Relaxed structures: C

The amount of N in a sheet of pure C was varied, by putting it in place of one C atom in cells of 32, 18 and 8 atoms. In each cell the atoms and the in-plane lattice relaxed.

N substituting for C in a sheet of C, 3.12% N, spin-polarized, relaxed in PBE (VASP):
32
Lattice="9.8526 0 0 -4.9263 8.5326 0 0 0 13" pbc="T T F"
N 0 0 6.5
C 1.224 0.706 6.5
C 3.689 0.713 6.5
C 6.164 0.713 6.5
C 8.629 0.706 6.5
C -1.225 2.124 6.5
C 1.225 2.124 6.5
C 3.694 2.133 6.5
C 6.158 2.133 6.5
C 0 2.848 6.5
C 2.462 2.838 6.5
C 4.926 2.844 6.5
C 7.391 2.838 6.5
C -2.462 4.267 6.5
C 0 4.263 6.5
C 2.462 4.267 6.5
C 4.926 4.267 6.5
C -1.235 4.976 6.5
C 1.235 4.976 6.5
C 3.7 4.982 6.5
C 6.153 4.982 6.5
C -3.7 6.41 6.5
C -1.235 6.401 6.5
C 1.235 6.401 6.5
C 3.7 6.41 6.5
C -2.46 7.109 6.5
C 0 7.114 6.5
C 2.46 7.109 6.5
C 4.926 7.12 6.5
C -2.474 8.532 6.5
C 0 8.531 6.5
C 2.474 8.532 6.5

N substituting for C in a sheet of C, 5.56% N, spin-polarized, relaxed in PBE (VASP):
18
Lattice="7.3785 0 0 -3.6893 6.39 0 0 0 13" pbc="T T F"
N 0 0 6.5
C 1.226 0.708 6.5
C 3.689 0.713 6.5
C 6.152 0.708 6.5
C -1.225 2.124 6.5
C 1.225 2.124 6.5
C 3.689 2.13 6.5
C 0 2.842 6.5
C 2.462 2.838 6.5
C 4.916 2.838 6.5
C -2.462 4.267 6.5
C 0 4.26 6.5
C 2.462 4.267 6.5
C -1.228 4.969 6.5
C 1.228 4.969 6.5
C 3.689 4.974 6.5
C -1.237 6.389 6.5
C 1.237 6.389 6.5

N substituting for C in a sheet of C, 12.5% N, spin-polarized, relaxed in PBE (VASP):
8
Lattice="4.8983 0 0 -2.4491 4.242 0 0 0 13" pbc="T T F"
N 0 0 6.5
C 1.224 0.707 6.5
C 3.674 0.707 6.5
C -1.22 2.123 6.5
C 1.22 2.123 6.5
C 0 2.828 6.5
C 2.449 2.829 6.5
C 0 4.237 6.5

N substituting for C in a sheet of C, 12.5% N, spin-polarized, relaxed in PBEsol (GPAW):
8
Lattice="4.8796 0 0 -2.4398 4.2258 0 0 0 13" pbc="T T F"
N 0 0 6.5
C 1.218 0.703 6.5
C 3.662 0.703 6.5
C -1.216 2.115 6.5
C 1.216 2.115 6.5
C 0 2.817 6.5
C 2.44 2.82 6.5
C 0 4.221 6.5
